Al3Co2Pt5 (P2/m)

This crystal was modelled from Fe3Co2Pt5 (P2/m; itself made from FePt by substitution) by replacing Fe by Al.

Structure relaxed by r2SCAN in the program VASP. Also run on that structure: optB86b-vdW (VASP). Relaxed separately: PBEsol (Quantum ESPRESSO) and the machine-learned potential SevenNet-0.

Computing times, on virtual CPUs of a shared Intel Xeon server
Method | k-points | One run
r2SCAN (VASP) | 5×13×5 | not given
PBEsol (Quantum ESPRESSO) | 5×13×5 | 3.8 min on 16 CPUs
optB86b-vdW (VASP) | 5×13×5 | not given
SevenNet-0 | n/a | under 1 s on 1 CPU
One run is the wall time to compute the 10-atom cell from scratch, at fixed geometry with those k-points, plus any analysis of its bands, orbitals and charges, which differs between methods.

r2SCAN tends to overstate a metal's moments. The density of states is a broadened average over interpolated bands, and can be 20% or more from the value at the Fermi level itself. The spins were started parallel, and another order may lie lower.

The crystal is monoclinic (P2/m). Its primitive cell in POSCAR format:
Al3Co2Pt5
1.0
6.6135 0 0.2198
0 2.8052 0
-1.7187 0 7.4744
Al Co Pt
3 2 5
Direct
0 0 0
0.4267 0 0.21
0.5733 0 0.79
0.8162 0 0.4048
0.1838 0 0.5952
0.1133 0.5 0.2831
0.5 0.5 0.5
0.8867 0.5 0.7169
0.2933 0.5 0.9133
0.7067 0.5 0.0867

Formation energy (eV/atom): r2SCAN gives −0.738, PBEsol gives −0.635, SevenNet-0 gives −0.673
Spin moment per atom (μB): r2SCAN gives 0.44, PBEsol gives 0.41, optB86b-vdW gives 0.39
Volume per atom (Å³): r2SCAN gives 13.97, PBEsol gives 13.66, SevenNet-0 gives 14.22
Bulk modulus (GPa): SevenNet-0 gives 194
Density of states at E_F (states/eV per atom): r2SCAN gives 0.31, PBEsol gives 0.77, optB86b-vdW gives 0.83

It has no band gap in r2SCAN, and the states at the Fermi level are mainly Co d and Pt d.

At 0 K, SevenNet-0 finds it unstable, with imaginary vibration in a supercell of 80 atoms (down to 57i cm⁻¹).